AuHg2BSe2S2 (Pmn21)

AuHg2BSe2S2 was modelled from AgHg2BS4 (Pmn21) by replacing 50% of the S by Se in an ordered pattern, then replacing Ag by Au.

Structure relaxed by PBEsol in our DFT code. Also run on that structure: HLE17 (VASP). Relaxed separately: the hybrid HSE06 (our DFT code) and the machine-learned potential SevenNet-l3i5.

Computing times, on virtual CPUs of a shared AMD EPYC server
Method | k-points | One run
PBEsol (our DFT code) | 4×5×5 | 2.4 min on 1 CPU
HLE17 (VASP) | 4×5×5 | not given
r2SCAN (our DFT code) | 4×5×5 | 65 s on 2 CPUs
r2SCANh (our DFT code) | 2×3×3 | 1.7 min on 2 CPUs
HSE06 (our DFT code) | 4×5×5 | 93 s on 8 CPUs
SevenNet-l3i5 | n/a | under 1 s on 1 CPU
One run is the wall time to compute the 16-atom cell from scratch, at fixed geometry with those k-points, plus any analysis of its bands, orbitals and charges, which differs between methods. Semilocal runs correct the energies, forces and stresses of r2SCANh (our DFT code) for a coarse k-mesh, and a single run's time leaves them out.

Spin-orbit coupling is left out of the properties listed below, though the crystal holds Hg. The formation energy's elemental references include the S8 molecule. HLE17 is the meta-GGA TPSS with its exchange raised by a quarter and its correlation halved, for band gaps.

Property | Method and value
Band gap (eV) | PBEsol gives 0.43, HSE06 gives 1.28, HLE17 gives 0.85
Formation energy (eV/atom) | PBEsol gives −0.143, HSE06 gives −0.189, SevenNet-l3i5 gives −0.106
Volume per atom (Å³) | PBEsol gives 21.74, HSE06 gives 22.56, SevenNet-l3i5 gives 23.80
Bulk modulus (GPa) | PBEsol gives 55
Harmonic-mean electron mass (m_e) | PBEsol gives 0.210, HSE06 gives 0.177
Harmonic-mean hole mass (m_e) | PBEsol gives 0.51
Shear modulus (GPa) | PBEsol gives 20
Debye temperature from elasticity (K) | PBEsol gives 188

In PBEsol the gap is indirect. r2SCAN in our DFT code disagrees on the harmonic-mean hole mass, giving 0.72 m_e.

At 0 K, PBEsol finds no imaginary vibration at the zone centre, though SevenNet-l3i5 finds a vibration that is very soft or unstable.

The crystal is orthorhombic, Pmn21 (No. 31), with a = 7.908 Å, b = 6.605 Å, c = 6.660 Å. Its sites are B 2a (0, 0.175, 0.497); S 2a (0, 0.909, 0.383), 2a (0, 0.214, 0.782); Se 4b (0.228, 0.309, 0.414); Au 2a (0, 0.957, 0.030); Hg 4b (0.258, 0.301, 0.026). B has 2 S at 1.91 to 1.92 and 2 Se at 2.08 Å.